Relaxed structures: Mg5Ir6Al

In Mg5Ir6Al, every Mg atom was replaced by Li, Sc, Zn or Cd. Each began in the structure of Mg5Ir6Al, and the atoms and the lattice relaxed within its symmetry.

Mg5Ir6Al (Immm), relaxed in vdW-DF-cx (VASP):
{"group": "Immm", "cell": {"a": 4.34, "b": 6.176, "c": 13.007}, "sites": [["Al", "2d", 0, 0.5, 0], ["Ir", "4h", 0, 0.2379, 0.5], ["Ir", "8l", 0, 0.2562, 0.1625], ["Mg", "2a", 0, 0, 0], ["Mg", "4i", 0, 0, 0.3283], ["Mg", "4j", 0, 0.5, 0.3346]]}

Mg5Ir6Al (Immm), relaxed in N12 (VASP):
{"group": "Immm", "cell": {"a": 4.319, "b": 6.148, "c": 12.945}, "sites": [["Al", "2d", 0, 0.5, 0], ["Ir", "4h", 0, 0.237, 0.5], ["Ir", "8l", 0, 0.2566, 0.1623], ["Mg", "2a", 0, 0, 0], ["Mg", "4i", 0, 0, 0.3276], ["Mg", "4j", 0, 0.5, 0.335]]}

Mg5Ir6Al (Immm), relaxed in r2SCAN+SOC (our DFT code):
{"group": "Immm", "cell": {"a": 4.336, "b": 6.165, "c": 13.0}, "sites": [["Al", "2d", 0, 0.5, 0], ["Ir", "4h", 0, 0.2375, 0.5], ["Ir", "8l", 0, 0.2563, 0.1623], ["Mg", "2a", 0, 0, 0], ["Mg", "4i", 0, 0, 0.3282], ["Mg", "4j", 0, 0.5, 0.3345]]}

Mg5Ir6Al (Immm), relaxed in HISS (our DFT code):
{"group": "Immm", "cell": {"a": 4.311, "b": 6.134, "c": 12.929}, "sites": [["Al", "2d", 0, 0.5, 0], ["Ir", "4h", 0, 0.238, 0.5], ["Ir", "8l", 0, 0.2561, 0.1626], ["Mg", "2a", 0, 0, 0], ["Mg", "4i", 0, 0, 0.329], ["Mg", "4j", 0, 0.5, 0.3347]]}

Li5Ir6Al (Immm), unstable to distortion according to a learned potential, relaxed in PBEsol (our DFT code):
{"group": "Immm", "cell": {"a": 4.082, "b": 5.759, "c": 12.221}, "sites": [["Al", "2d", 0, 0.5, 0], ["Ir", "4h", 0, 0.2611, 0.5], ["Ir", "8l", 0, 0.2438, 0.1736], ["Li", "2a", 0, 0, 0], ["Li", "4i", 0, 0, 0.3411], ["Li", "4j", 0, 0.5, 0.3342]]}

Li5Ir6Al (Immm), unstable to distortion according to a learned potential, relaxed in N12 (VASP):
{"group": "Immm", "cell": {"a": 4.089, "b": 5.765, "c": 12.239}, "sites": [["Al", "2d", 0, 0.5, 0], ["Ir", "4h", 0, 0.2587, 0.5], ["Ir", "8l", 0, 0.2453, 0.1721], ["Li", "2a", 0, 0, 0], ["Li", "4i", 0, 0, 0.3394], ["Li", "4j", 0, 0.5, 0.3342]]}

Li5Ir6Al (Immm), unstable to distortion according to a learned potential, relaxed in r2SCAN+SOC (our DFT code):
{"group": "Immm", "cell": {"a": 4.105, "b": 5.773, "c": 12.29}, "sites": [["Al", "2d", 0, 0.5, 0], ["Ir", "4h", 0, 0.2602, 0.5], ["Ir", "8l", 0, 0.2441, 0.1723], ["Li", "2a", 0, 0, 0], ["Li", "4i", 0, 0, 0.3403], ["Li", "4j", 0, 0.5, 0.3335]]}

Li5Ir6Al (Immm), unstable to distortion according to a learned potential, relaxed in HSE06 (our DFT code):
{"group": "Immm", "cell": {"a": 4.078, "b": 5.821, "c": 12.18}, "sites": [["Al", "2d", 0, 0.5, 0], ["Ir", "4h", 0, 0.2576, 0.5], ["Ir", "8l", 0, 0.2481, 0.175], ["Li", "2a", 0, 0, 0], ["Li", "4i", 0, 0, 0.3409], ["Li", "4j", 0, 0.5, 0.3364]]}

Sc5Ir6Al (Immm), relaxed in r2SCAN (our DFT code):
{"group": "Immm", "cell": {"a": 4.492, "b": 6.341, "c": 13.488}, "sites": [["Al", "2d", 0, 0.5, 0], ["Ir", "4h", 0, 0.2445, 0.5], ["Ir", "8l", 0, 0.2533, 0.1643], ["Sc", "2a", 0, 0, 0], ["Sc", "4i", 0, 0, 0.3359], ["Sc", "4j", 0, 0.5, 0.333]]}

Sc5Ir6Al (Immm), relaxed in PBEsol (our DFT code):
{"group": "Immm", "cell": {"a": 4.465, "b": 6.299, "c": 13.406}, "sites": [["Al", "2d", 0, 0.5, 0], ["Ir", "4h", 0, 0.245, 0.5], ["Ir", "8l", 0, 0.253, 0.1645], ["Sc", "2a", 0, 0, 0], ["Sc", "4i", 0, 0, 0.3358], ["Sc", "4j", 0, 0.5, 0.3331]]}

Sc5Ir6Al (Immm), relaxed in N12 (VASP):
{"group": "Immm", "cell": {"a": 4.462, "b": 6.297, "c": 13.395}, "sites": [["Al", "2d", 0, 0.5, 0], ["Ir", "4h", 0, 0.2448, 0.5], ["Ir", "8l", 0, 0.2532, 0.1644], ["Sc", "2a", 0, 0, 0], ["Sc", "4i", 0, 0, 0.3357], ["Sc", "4j", 0, 0.5, 0.3331]]}

Sc5Ir6Al (Immm), relaxed in r2SCAN+SOC (our DFT code):
{"group": "Immm", "cell": {"a": 4.492, "b": 6.344, "c": 13.484}, "sites": [["Al", "2d", 0, 0.5, 0], ["Ir", "4h", 0, 0.2442, 0.5], ["Ir", "8l", 0, 0.2534, 0.1642], ["Sc", "2a", 0, 0, 0], ["Sc", "4i", 0, 0, 0.3357], ["Sc", "4j", 0, 0.5, 0.3331]]}

Sc5Ir6Al (Immm), relaxed in HSE06 (our DFT code):
{"group": "Immm", "cell": {"a": 4.481, "b": 6.332, "c": 13.447}, "sites": [["Al", "2d", 0, 0.5, 0], ["Ir", "4h", 0, 0.2447, 0.5], ["Ir", "8l", 0, 0.2532, 0.1644], ["Sc", "2a", 0, 0, 0], ["Sc", "4i", 0, 0, 0.3357], ["Sc", "4j", 0, 0.5, 0.3331]]}

Zn5Ir6Al (Immm), relaxed in PBEsol (our DFT code):
{"group": "Immm", "cell": {"a": 4.226, "b": 5.989, "c": 12.68}, "sites": [["Al", "2d", 0, 0.5, 0], ["Ir", "4h", 0, 0.2478, 0.5], ["Ir", "8l", 0, 0.2511, 0.1652], ["Zn", "2a", 0, 0, 0], ["Zn", "4i", 0, 0, 0.3321], ["Zn", "4j", 0, 0.5, 0.333]]}

Zn5Ir6Al (Immm), relaxed in N12 (VASP):
{"group": "Immm", "cell": {"a": 4.236, "b": 6.011, "c": 12.712}, "sites": [["Al", "2d", 0, 0.5, 0], ["Ir", "4h", 0, 0.2455, 0.5], ["Ir", "8l", 0, 0.2523, 0.1644], ["Zn", "2a", 0, 0, 0], ["Zn", "4i", 0, 0, 0.3307], ["Zn", "4j", 0, 0.5, 0.3333]]}

Zn5Ir6Al (Immm), relaxed in r2SCAN+SOC (our DFT code):
{"group": "Immm", "cell": {"a": 4.24, "b": 6.008, "c": 12.725}, "sites": [["Al", "2d", 0, 0.5, 0], ["Ir", "4h", 0, 0.2468, 0.5], ["Ir", "8l", 0, 0.2516, 0.1649], ["Zn", "2a", 0, 0, 0], ["Zn", "4i", 0, 0, 0.3316], ["Zn", "4j", 0, 0.5, 0.3331]]}

Zn5Ir6Al (Immm), relaxed in HSE06 (our DFT code):
{"group": "Immm", "cell": {"a": 4.245, "b": 6.011, "c": 12.736}, "sites": [["Al", "2d", 0, 0.5, 0], ["Ir", "4h", 0, 0.2452, 0.5], ["Ir", "8l", 0, 0.2525, 0.1644], ["Zn", "2a", 0, 0, 0], ["Zn", "4i", 0, 0, 0.331], ["Zn", "4j", 0, 0.5, 0.3333]]}

Cd5Ir6Al (Immm), relaxed in PBEsol (our DFT code):
{"group": "Immm", "cell": {"a": 4.426, "b": 6.443, "c": 13.271}, "sites": [["Al", "2d", 0, 0.5, 0], ["Cd", "2a", 0, 0, 0], ["Cd", "4i", 0, 0, 0.3199], ["Cd", "4j", 0, 0.5, 0.337], ["Ir", "4h", 0, 0.2215, 0.5], ["Ir", "8l", 0, 0.2678, 0.1558]]}

Cd5Ir6Al (Immm), relaxed in vdW-DF-cx (VASP):
{"group": "Immm", "cell": {"a": 4.444, "b": 6.482, "c": 13.325}, "sites": [["Al", "2d", 0, 0.5, 0], ["Cd", "2a", 0, 0, 0], ["Cd", "4i", 0, 0, 0.3191], ["Cd", "4j", 0, 0.5, 0.3372], ["Ir", "4h", 0, 0.2208, 0.5], ["Ir", "8l", 0, 0.2685, 0.1554]]}

Cd5Ir6Al (Immm), relaxed in N12 (VASP):
{"group": "Immm", "cell": {"a": 4.451, "b": 6.476, "c": 13.347}, "sites": [["Al", "2d", 0, 0.5, 0], ["Cd", "2a", 0, 0, 0], ["Cd", "4i", 0, 0, 0.3178], ["Cd", "4j", 0, 0.5, 0.3373], ["Ir", "4h", 0, 0.2185, 0.5], ["Ir", "8l", 0, 0.2701, 0.1542]]}

Cd5Ir6Al (Immm), relaxed in r2SCAN+SOC (our DFT code):
{"group": "Immm", "cell": {"a": 4.448, "b": 6.494, "c": 13.36}, "sites": [["Al", "2d", 0, 0.5, 0], ["Cd", "2a", 0, 0, 0], ["Cd", "4i", 0, 0, 0.3177], ["Cd", "4j", 0, 0.5, 0.3373], ["Ir", "4h", 0, 0.2177, 0.5], ["Ir", "8l", 0, 0.2698, 0.1542]]}

Cd5Ir6Al (Immm), relaxed in HISS (our DFT code):
{"group": "Immm", "cell": {"a": 4.436, "b": 6.426, "c": 13.342}, "sites": [["Al", "2d", 0, 0.5, 0], ["Cd", "2a", 0, 0, 0], ["Cd", "4i", 0, 0, 0.3184], ["Cd", "4j", 0, 0.5, 0.3364], ["Ir", "4h", 0, 0.219, 0.5], ["Ir", "8l", 0, 0.2695, 0.1539]]}

Cd5Ir6Al (Immm), relaxed in HSE06 (our DFT code):
{"group": "Immm", "cell": {"a": 4.45, "b": 6.454, "c": 13.374}, "sites": [["Al", "2d", 0, 0.5, 0], ["Cd", "2a", 0, 0, 0], ["Cd", "4i", 0, 0, 0.3186], ["Cd", "4j", 0, 0.5, 0.3367], ["Ir", "4h", 0, 0.2193, 0.5], ["Ir", "8l", 0, 0.2694, 0.1542]]}

Li5Ir6Al (Immm), held on the lattice of Mg5Ir6Al, relaxed in r2SCAN (our DFT code):
{"group": "Immm", "cell": {"a": 4.334, "b": 6.172, "c": 12.993}, "sites": [["Al", "2d", 0, 0.5, 0], ["Ir", "4h", 0, 0.2317, 0.5], ["Ir", "8l", 0, 0.2783, 0.1851], ["Li", "2a", 0, 0, 0], ["Li", "4i", 0, 0, 0.3367], ["Li", "4j", 0, 0.5, 0.3516]]}

Li5Ir6Al (Immm), held on the lattice of Mg5Ir6Al, relaxed in PBEsol (our DFT code):
{"group": "Immm", "cell": {"a": 4.327, "b": 6.157, "c": 12.966}, "sites": [["Al", "2d", 0, 0.5, 0], ["Ir", "4h", 0, 0.2294, 0.5], ["Ir", "8l", 0, 0.2773, 0.1852], ["Li", "2a", 0, 0, 0], ["Li", "4i", 0, 0, 0.3357], ["Li", "4j", 0, 0.5, 0.3517]]}

Li5Ir6Al (Immm), held on the lattice of Mg5Ir6Al, relaxed in N12 (VASP):
{"group": "Immm", "cell": {"a": 4.319, "b": 6.148, "c": 12.944}, "sites": [["Al", "2d", 0, 0.5, 0], ["Ir", "4h", 0, 0.2323, 0.5], ["Ir", "8l", 0, 0.2722, 0.1671], ["Li", "2a", 0, 0, 0], ["Li", "4i", 0, 0, 0.3269], ["Li", "4j", 0, 0.5, 0.3406]]}

Li5Ir6Al (Immm), held on the lattice of Mg5Ir6Al, relaxed in r2SCAN+SOC (our DFT code):
{"group": "Immm", "cell": {"a": 4.335, "b": 6.165, "c": 13.0}, "sites": [["Al", "2d", 0, 0.5, 0], ["Ir", "4h", 0, 0.2254, 0.5], ["Ir", "8l", 0, 0.2824, 0.1706], ["Li", "2a", 0, 0, 0], ["Li", "4i", 0, 0, 0.3254], ["Li", "4j", 0, 0.5, 0.3455]]}

Li5Ir6Al (Immm), held on the lattice of Mg5Ir6Al, relaxed in HSE06 (our DFT code):
{"group": "Immm", "cell": {"a": 4.324, "b": 6.16, "c": 12.97}, "sites": [["Al", "2d", 0, 0.5, 0], ["Ir", "4h", 0, 0.2352, 0.5], ["Ir", "8l", 0, 0.2895, 0.1666], ["Li", "2a", 0, 0, 0], ["Li", "4i", 0, 0, 0.3294], ["Li", "4j", 0, 0.5, 0.3453]]}
